Relaxed structures: HfZrN2

In HfZrN2, one N atom in 16 (next to 4 Hf and 2 Zr) was replaced by C, P or Cl. All runs used one cell of 32 atoms, in which the atoms and the lattice relaxed.

C substituting for N (next to 4 Hf and 2 Zr) in HfZrN2 (P-1), 1 in 16, relaxed in PBE:
{"group": "P-1", "cell": {"a": 7.235, "b": 7.236, "c": 8.577, "alpha": 114.93, "beta": 90.14, "gamma": 107.46}, "sites": [["C", "1e", 0.5, 0.5, 0], ["Hf", "2i", 0.095, 0.8134, 0.4689], ["Hf", "2i", 0.1554, 0.6876, 0.7817], ["Hf", "2i", 0.3477, 0.3133, 0.7202], ["Hf", "2i", 0.4061, 0.191, 0.031], ["N", "1g", 0, 0.5, 0.5], ["N", "2i", 0.0654, 0.3751, 0.8059], ["N", "2i", 0.1237, 0.2483, 0.1258], ["N", "2i", 0.1827, 0.1237, 0.442], ["N", "2i", 0.2492, 0.9979, 0.7491], ["N", "2i", 0.3149, 0.8752, 0.0567], ["N", "2i", 0.3732, 0.7498, 0.3763], ["N", "2i", 0.4335, 0.6249, 0.6921], ["Zr", "2i", 0.0327, 0.9356, 0.1552], ["Zr", "2i", 0.2193, 0.5609, 0.0925], ["Zr", "2i", 0.283, 0.4356, 0.4057], ["Zr", "2i", 0.4653, 0.0623, 0.3433]]}

P substituting for N (next to 4 Hf and 2 Zr) in HfZrN2 (P-1), 1 in 16, relaxed in PBE:
{"group": "P-1", "cell": {"a": 7.293, "b": 7.307, "c": 8.663, "alpha": 114.93, "beta": 90.21, "gamma": 107.45}, "sites": [["Hf", "2i", 0.0958, 0.8117, 0.4699], ["Hf", "2i", 0.1557, 0.6864, 0.7808], ["Hf", "2i", 0.3376, 0.3025, 0.7004], ["Hf", "2i", 0.3969, 0.1714, 0.0364], ["N", "1g", 0, 0.5, 0.5], ["N", "2i", 0.0711, 0.374, 0.8004], ["N", "2i", 0.1213, 0.2474, 0.1267], ["N", "2i", 0.1788, 0.1182, 0.4359], ["N", "2i", 0.2489, 0.9948, 0.7477], ["N", "2i", 0.3125, 0.8696, 0.0564], ["N", "2i", 0.3725, 0.7517, 0.3788], ["N", "2i", 0.4337, 0.6267, 0.6904], ["P", "1e", 0.5, 0.5, 0], ["Zr", "2i", 0.0299, 0.9343, 0.1569], ["Zr", "2i", 0.2012, 0.5686, 0.099], ["Zr", "2i", 0.2844, 0.4368, 0.4057], ["Zr", "2i", 0.466, 0.0608, 0.3421]]}

Cl substituting for N (next to 4 Hf and 2 Zr) in HfZrN2 (P-1), 1 in 16, relaxed in PBE:
{"group": "P-1", "cell": {"a": 7.292, "b": 7.302, "c": 8.658, "alpha": 65.08, "beta": 75.2, "gamma": 72.63}, "sites": [["Cl", "1f", 0.5, 0, 0.5], ["Hf", "2i", 0.097, 0.1628, 0.0303], ["Hf", "2i", 0.1558, 0.5928, 0.7213], ["Hf", "2i", 0.3297, 0.8945, 0.8127], ["Hf", "2i", 0.3909, 0.3794, 0.4629], ["N", "1c", 0, 0.5, 0], ["N", "2i", 0.0772, 0.9285, 0.6977], ["N", "2i", 0.1251, 0.3717, 0.3758], ["N", "2i", 0.177, 0.8186, 0.0649], ["N", "2i", 0.2531, 0.2474, 0.7485], ["N", "2i", 0.3146, 0.6925, 0.4442], ["N", "2i", 0.3758, 0.1248, 0.1252], ["N", "2i", 0.4335, 0.5717, 0.8042], ["Zr", "2i", 0.0318, 0.7211, 0.3416], ["Zr", "2i", 0.1919, 0.0302, 0.398], ["Zr", "2i", 0.287, 0.4677, 0.0958], ["Zr", "2i", 0.4676, 0.78, 0.1589]]}
